Relaxed structures: Li3Sb

In Li3Sb, a fraction x of the Li atoms was replaced by Na. Every composition used one cell of 16 atoms with 12 of these sites, and the atoms and the lattice relaxed.

Li3Sb (Fm-3m), relaxed in HSE06 (VASP):
{"group": "Fm-3m", "cell": {"a": 6.514}, "sites": [["Li", "4a", 0, 0, 0], ["Li", "8c", 0.25, 0.25, 0.25], ["Sb", "4b", 0, 0, 0.5]]}

NaLi2Sb (Fm-3m), relaxed in HSE06 (VASP):
{"group": "Fm-3m", "cell": {"a": 6.798}, "sites": [["Li", "8c", 0.25, 0.25, 0.25], ["Na", "4a", 0, 0, 0], ["Sb", "4b", 0, 0, 0.5]]}

Na2LiSb (Fm-3m), relaxed in HSE06 (VASP):
{"group": "Fm-3m", "cell": {"a": 7.308}, "sites": [["Li", "4a", 0, 0, 0], ["Na", "8c", 0.25, 0.25, 0.25], ["Sb", "4b", 0, 0, 0.5]]}

Na2LiSb (Fm-3m), relaxed in PBEsol (VASP):
{"group": "Fm-3m", "cell": {"a": 7.276}, "sites": [["Li", "4a", 0, 0, 0], ["Na", "8c", 0.25, 0.25, 0.25], ["Sb", "4b", 0, 0, 0.5]]}

Na2LiSb (Fm-3m), relaxed in r2SCAN (VASP):
{"group": "Fm-3m", "cell": {"a": 7.292}, "sites": [["Li", "4a", 0, 0, 0], ["Na", "8c", 0.25, 0.25, 0.25], ["Sb", "4b", 0, 0, 0.5]]}

Na5LiSb2 (P4/mmm), relaxed in HSE06 (VASP):
{"group": "P4/mmm", "cell": {"a": 5.23, "c": 7.391}, "sites": [["Li", "1d", 0.5, 0.5, 0.5], ["Na", "1a", 0, 0, 0], ["Na", "4i", 0, 0.5, 0.2535], ["Sb", "1b", 0, 0, 0.5], ["Sb", "1c", 0.5, 0.5, 0]]}

Na5LiSb2 (P4/mmm), relaxed in PBEsol (VASP):
{"group": "P4/mmm", "cell": {"a": 5.214, "c": 7.365}, "sites": [["Li", "1d", 0.5, 0.5, 0.5], ["Na", "1a", 0, 0, 0], ["Na", "4i", 0, 0.5, 0.2536], ["Sb", "1b", 0, 0, 0.5], ["Sb", "1c", 0.5, 0.5, 0]]}

Na5LiSb2 (P4/mmm), relaxed in r2SCAN (VASP):
{"group": "P4/mmm", "cell": {"a": 5.201, "c": 7.421}, "sites": [["Li", "1d", 0.5, 0.5, 0.5], ["Na", "1a", 0, 0, 0], ["Na", "4i", 0, 0.5, 0.2526], ["Sb", "1b", 0, 0, 0.5], ["Sb", "1c", 0.5, 0.5, 0]]}

Na3Sb (Fm-3m), relaxed in HSE06 (VASP):
{"group": "Fm-3m", "cell": {"a": 7.484}, "sites": [["Na", "4a", 0, 0, 0], ["Na", "8c", 0.25, 0.25, 0.25], ["Sb", "4b", 0, 0, 0.5]]}

Na3Sb (Fm-3m), relaxed in PBEsol (VASP):
{"group": "Fm-3m", "cell": {"a": 7.46}, "sites": [["Na", "4a", 0, 0, 0], ["Na", "8c", 0.25, 0.25, 0.25], ["Sb", "4b", 0, 0, 0.5]]}
